Relaxed structures: La3Ga5SnO14

Biaxial strain was applied to La3Ga5SnO14 in the (0001) plane. Positive strain is tensile. The atoms and the rest of the lattice relaxed, so that the only stress is the imposed one.

La3Ga5SnO14 (P321), relaxed in HSE06 (VASP):
{"group": "P321", "cell": {"a": 8.281, "c": 5.163}, "sites": [["Ga", "2d", "1/3", "2/3", 0.4683], ["Ga", "3f", 0, 0.7551, 0.5], ["La", "3e", 0, 0.4268, 0], ["O", "2d", "1/3", "2/3", 0.8177], ["O", "6g", 0.0826, 0.2262, 0.7585], ["O", "6g", 0.1453, 0.6858, 0.3041], ["Sn", "1a", 0, 0, 0]]}

La3Ga5SnO14 (P321), relaxed in PBEsol (VASP):
{"group": "P321", "cell": {"a": 8.238, "c": 5.167}, "sites": [["Ga", "2d", "1/3", "2/3", 0.47], ["Ga", "3f", 0, 0.757, 0.5], ["La", "3e", 0, 0.4288, 0], ["O", "2d", "1/3", "2/3", 0.8206], ["O", "6g", 0.0798, 0.2276, 0.7571], ["O", "6g", 0.1456, 0.6874, 0.3011], ["Sn", "1a", 0, 0, 0]]}

La3Ga5SnO14 (P321), -1% biaxial strain in the (0001) plane, relaxed in HSE06 (VASP):
{"group": "P321", "cell": {"a": 8.198, "c": 5.202}, "sites": [["Ga", "2d", "1/3", "2/3", 0.4701], ["Ga", "3f", 0, 0.7573, 0.5], ["La", "3e", 0, 0.429, 0], ["O", "2d", "1/3", "2/3", 0.817], ["O", "6g", 0.0809, 0.2264, 0.7579], ["O", "6g", 0.1454, 0.687, 0.3044], ["Sn", "1a", 0, 0, 0]]}

La3Ga5SnO14 (P321), -1% biaxial strain in the (0001) plane, relaxed in PBEsol (VASP):
{"group": "P321", "cell": {"a": 8.155, "c": 5.208}, "sites": [["Ga", "2d", "1/3", "2/3", 0.4716], ["Ga", "3f", 0, 0.7592, 0.5], ["La", "3e", 0, 0.431, 0], ["O", "2d", "1/3", "2/3", 0.8195], ["O", "6g", 0.0781, 0.2277, 0.7564], ["O", "6g", 0.1456, 0.6883, 0.3015], ["Sn", "1a", 0, 0, 0]]}

La3Ga5SnO14 (P321), -1% biaxial strain in the (0001) plane, relaxed in r2SCAN (VASP):
{"group": "P321", "cell": {"a": 8.202, "c": 5.218}, "sites": [["Ga", "2d", "1/3", "2/3", 0.4708], ["Ga", "3f", 0, 0.7586, 0.5], ["La", "3e", 0, 0.4303, 0], ["O", "2d", "1/3", "2/3", 0.8182], ["O", "6g", 0.0799, 0.2267, 0.7576], ["O", "6g", 0.1462, 0.6889, 0.3038], ["Sn", "1a", 0, 0, 0]]}

La3Ga5SnO14 (P321), -2% biaxial strain in the (0001) plane, relaxed in HSE06 (VASP):
{"group": "P321", "cell": {"a": 8.115, "c": 5.241}, "sites": [["Ga", "2d", "1/3", "2/3", 0.4715], ["Ga", "3f", 0, 0.7594, 0.5], ["La", "3e", 0, 0.4311, 0], ["O", "2d", "1/3", "2/3", 0.8159], ["O", "6g", 0.0793, 0.2265, 0.7572], ["O", "6g", 0.1453, 0.6879, 0.3046], ["Sn", "1a", 0, 0, 0]]}

La3Ga5SnO14 (P321), -2% biaxial strain in the (0001) plane, relaxed in PBEsol (VASP):
{"group": "P321", "cell": {"a": 8.073, "c": 5.25}, "sites": [["Ga", "2d", "1/3", "2/3", 0.4733], ["Ga", "3f", 0, 0.7612, 0.5], ["La", "3e", 0, 0.433, 0], ["O", "2d", "1/3", "2/3", 0.8185], ["O", "6g", 0.0763, 0.2278, 0.7556], ["O", "6g", 0.1451, 0.6885, 0.3021], ["Sn", "1a", 0, 0, 0]]}

La3Ga5SnO14 (P321), -2% biaxial strain in the (0001) plane, relaxed in r2SCAN (VASP):
{"group": "P321", "cell": {"a": 8.119, "c": 5.259}, "sites": [["Ga", "2d", "1/3", "2/3", 0.4724], ["Ga", "3f", 0, 0.7603, 0.5], ["La", "3e", 0, 0.4323, 0], ["O", "2d", "1/3", "2/3", 0.8171], ["O", "6g", 0.0784, 0.227, 0.757], ["O", "6g", 0.146, 0.6894, 0.3041], ["Sn", "1a", 0, 0, 0]]}

La3Ga5SnO14 (P321), -3% biaxial strain in the (0001) plane, relaxed in HSE06 (VASP):
{"group": "P321", "cell": {"a": 8.032, "c": 5.28}, "sites": [["Ga", "2d", "1/3", "2/3", 0.4731], ["Ga", "3f", 0, 0.7613, 0.5], ["La", "3e", 0, 0.4332, 0], ["O", "2d", "1/3", "2/3", 0.8149], ["O", "6g", 0.0778, 0.2268, 0.7566], ["O", "6g", 0.1451, 0.6885, 0.3049], ["Sn", "1a", 0, 0, 0]]}

La3Ga5SnO14 (P321), -3% biaxial strain in the (0001) plane, relaxed in PBEsol (VASP):
{"group": "P321", "cell": {"a": 7.991, "c": 5.291}, "sites": [["Ga", "2d", "1/3", "2/3", 0.4749], ["Ga", "3f", 0, 0.763, 0.5], ["La", "3e", 0, 0.4351, 0], ["O", "2d", "1/3", "2/3", 0.8173], ["O", "6g", 0.0752, 0.2282, 0.7552], ["O", "6g", 0.145, 0.6893, 0.3024], ["Sn", "1a", 0, 0, 0]]}

La3Ga5SnO14 (P321), -3% biaxial strain in the (0001) plane, relaxed in r2SCAN (VASP):
{"group": "P321", "cell": {"a": 8.036, "c": 5.3}, "sites": [["Ga", "2d", "1/3", "2/3", 0.4737], ["Ga", "3f", 0, 0.7625, 0.5], ["La", "3e", 0, 0.4346, 0], ["O", "2d", "1/3", "2/3", 0.8157], ["O", "6g", 0.077, 0.2272, 0.7564], ["O", "6g", 0.1457, 0.6901, 0.3043], ["Sn", "1a", 0, 0, 0]]}

La3Ga5SnO14 (P321), -3% biaxial strain in the (0001) plane, other dimensions held, relaxed in HSE06 (VASP):
{"group": "P321", "cell": {"a": 8.032, "c": 5.163}, "sites": [["Ga", "2d", "1/3", "2/3", 0.4713], ["Ga", "3f", 0, 0.7611, 0.5], ["La", "3e", 0, 0.4325, 0], ["O", "2d", "1/3", "2/3", 0.8183], ["O", "6g", 0.0768, 0.2269, 0.756], ["O", "6g", 0.1467, 0.6911, 0.3019], ["Sn", "1a", 0, 0, 0]]}

La3Ga5SnO14 (P321), -3% biaxial strain in the (0001) plane, other dimensions held, relaxed in PBEsol (VASP):
{"group": "P321", "cell": {"a": 7.991, "c": 5.167}, "sites": [["Ga", "2d", "1/3", "2/3", 0.4733], ["Ga", "3f", 0, 0.7628, 0.5], ["La", "3e", 0, 0.4347, 0], ["O", "2d", "1/3", "2/3", 0.8213], ["O", "6g", 0.0744, 0.2284, 0.7548], ["O", "6g", 0.1471, 0.6926, 0.2994], ["Sn", "1a", 0, 0, 0]]}

La3Ga5SnO14 (P321), -3% biaxial strain in the (0001) plane, other dimensions held, relaxed in r2SCAN (VASP):
{"group": "P321", "cell": {"a": 8.036, "c": 5.178}, "sites": [["Ga", "2d", "1/3", "2/3", 0.4726], ["Ga", "3f", 0, 0.7623, 0.5], ["La", "3e", 0, 0.4342, 0], ["O", "2d", "1/3", "2/3", 0.8201], ["O", "6g", 0.076, 0.2274, 0.756], ["O", "6g", 0.1475, 0.6928, 0.3017], ["Sn", "1a", 0, 0, 0]]}
